Relaxed structures: Ce4N2Se3

The outermost plane of Se on both faces of a (110) film of Ce4N2Se3 was replaced by S or Te. The film has 18 atoms in its cell. They relaxed, at the in-plane lattice that an earlier step gave it.

A (110) film of Ce4N2Se3, about 8 Å thick, spin-polarized, relaxed in PBEsol:
18
Lattice="6.3052 0 0 -0.0428 8.0814 0 0 0 20.6021" pbc="T T F"
Se 3.208 6.186 6.507
Ce 0.12 5.86 7.076
N 5.72 4.01 7.799
Se 6.034 0.355 8.34
Ce 3.592 3.972 8.367
Ce 3.008 0.012 8.881
N 2.62 2.178 9.456
Ce 0.415 2.922 9.498
Se 1.531 5.646 9.62
Se 4.689 4.47 10.982
Ce 5.804 7.195 11.104
N 3.6 7.938 11.146
Ce 3.255 2.023 11.721
Ce 2.628 6.144 12.235
Se 0.228 1.68 12.262
N 0.499 6.107 12.804
Ce 6.1 4.256 13.526
Se 3.012 3.93 14.095

A (110) film of Ce4N2Se3, about 8 Å thick, with S for the outermost Se, spin-polarized, relaxed in PBEsol:
18
Lattice="6.3052 0 0 -0.0428 8.0814 0 0 0 20.5872" pbc="T T F"
S 3.086 6.154 6.666
Ce 0.197 5.848 7.101
N 5.732 4.004 7.769
Se 6.023 0.336 8.328
Ce 3.589 3.994 8.342
Ce 2.966 8.07 8.887
N 2.619 2.174 9.419
Ce 0.418 2.906 9.474
Se 1.522 5.633 9.659
Se 4.698 4.484 10.928
Ce 5.802 7.21 11.113
N 3.601 7.942 11.168
Ce 3.253 2.047 11.7
Ce 2.63 6.122 12.245
Se 0.239 1.699 12.259
N 0.488 6.113 12.818
Ce 6.023 4.268 13.486
S 3.133 3.963 13.921
